Relaxed structures: La2HfRh4Ge3

One point defect at a time was put into La2HfRh4Ge3: Hf-on-Rh antisite (site 2 of 3); Hf interstitial. The perfect cell has 30 atoms. Its lattice was held, and the atoms relaxed.

A neutral Hf-on-Rh antisite (site 2 of 3) in La2HfRh4Ge3 (P-4m2), 30-atom cell, relaxed in r2SCAN:
{"group": "C222", "cell": {"a": 5.951, "b": 17.854, "c": 10.847}, "sites": [["Ge", "2b", 0, 0.5, 0], ["Ge", "4g", 0, 0.1673, 0], ["Ge", "4k", 0.25, 0.25, 0.6119], ["Ge", "8l", 0.2315, 0.4159, 0.3614], ["Hf", "2a", 0, 0, 0], ["Hf", "2d", 0, 0, 0.5], ["Hf", "4g", 0, 0.3281, 0], ["La", "4k", 0.25, 0.25, 0.2719], ["La", "8l", 0.2448, 0.086, 0.749], ["Rh", "2c", 0, 0.5, 0.5], ["Rh", "4h", 0, 0.16, 0.5], ["Rh", "4h", 0, 0.3381, 0.5], ["Rh", "4k", 0.25, 0.25, 0.8481], ["Rh", "8l", 0.2446, 0.4147, 0.1362]]}

A neutral Hf-on-Rh antisite (site 2 of 3) in La2HfRh4Ge3 (P-4m2), 30-atom cell, relaxed in PBEsol:
{"group": "C222", "cell": {"a": 5.905, "b": 17.714, "c": 10.761}, "sites": [["Ge", "2b", 0, 0.5, 0], ["Ge", "4g", 0, 0.1675, 0], ["Ge", "4k", 0.25, 0.25, 0.6135], ["Ge", "8l", 0.2311, 0.4155, 0.3611], ["Hf", "2a", 0, 0, 0], ["Hf", "2d", 0, 0, 0.5], ["Hf", "4g", 0, 0.3284, 0], ["La", "4k", 0.25, 0.25, 0.2704], ["La", "8l", 0.2444, 0.0858, 0.7494], ["Rh", "2c", 0, 0.5, 0.5], ["Rh", "4h", 0, 0.16, 0.5], ["Rh", "4h", 0, 0.338, 0.5], ["Rh", "4k", 0.25, 0.25, 0.8479], ["Rh", "8l", 0.2454, 0.4148, 0.1364]]}

A neutral Hf interstitial in La2HfRh4Ge3 (P-4m2), 30-atom cell, relaxed in r2SCAN:
31
Lattice="-4.2083 4.2083 0 -8.4166 -4.2083 0 0 0 10.8474" pbc="T T T"
Hf -8.497 0.015 0.095
Hf -0.062 -0.03 0.108
Hf -4.168 0.064 0.107
Ge -10.474 -2.044 0.379
Hf -6.44 1.947 1.217
Rh -10.549 0.252 1.63
Rh -6.311 -0.529 1.655
Rh -2.077 0.148 1.838
La -8.466 -2.065 2.999
La -4.001 2.097 3.145
La -4.314 -2.079 3.266
Ge -6.322 0.056 4.142
Ge -10.496 0.066 4.166
Ge -2.033 -0.086 4.269
Rh -10.422 -2.066 5.443
Rh -8.336 -4.152 5.528
Rh -6.3 -2.067 5.542
Rh -8.39 -0.003 5.516
Rh -4.192 -0.029 5.515
Rh -6.244 2.05 5.565
Ge -4.099 2.104 6.737
Ge -8.406 -2.043 6.898
Ge -8.342 2.065 6.876
La -2.035 0.005 7.772
La -6.246 -0.157 8.004
La -10.504 0.152 7.999
Rh -3.301 2.103 9.118
Rh -8.696 -2.112 9.401
Rh -8.178 2.124 9.432
Ge -5.655 2.13 9.713
Ge -6.34 -2.124 10.622

A neutral Hf interstitial in La2HfRh4Ge3 (P-4m2), 30-atom cell, relaxed in PBEsol:
31
Lattice="-4.1753 4.1753 0 -8.3506 -4.1753 0 0 0 10.7608" pbc="T T T"
Hf -8.397 0.013 0.096
Hf -0.078 -0.01 0.112
Hf -4.122 0.062 0.098
Ge -10.401 -1.983 0.41
Hf -6.381 1.908 1.25
Rh -6.246 -0.607 1.627
Rh -10.461 0.318 1.611
Rh -2.074 0.16 1.821
La -8.415 -2.047 2.985
La -3.976 2.077 3.122
La -4.268 -2.068 3.255
Ge -10.42 0.07 4.113
Ge -6.268 0.053 4.074
Ge -2.017 -0.088 4.231
Rh -10.347 -2.046 5.398
Rh -8.269 -4.122 5.489
Rh -6.249 -2.05 5.497
Rh -8.322 -0.005 5.464
Rh -4.164 -0.03 5.469
Rh -6.194 2.024 5.52
Ge -4.075 2.083 6.711
Ge -8.276 2.045 6.833
Ge -8.339 -2.026 6.851
La -2.015 0.004 7.703
La -6.19 -0.149 7.94
La -10.42 0.142 7.932
Rh -3.272 2.086 9.061
Rh -8.655 -2.093 9.321
Rh -8.108 2.103 9.344
Ge -5.623 2.122 9.651
Ge -6.285 -2.121 10.473
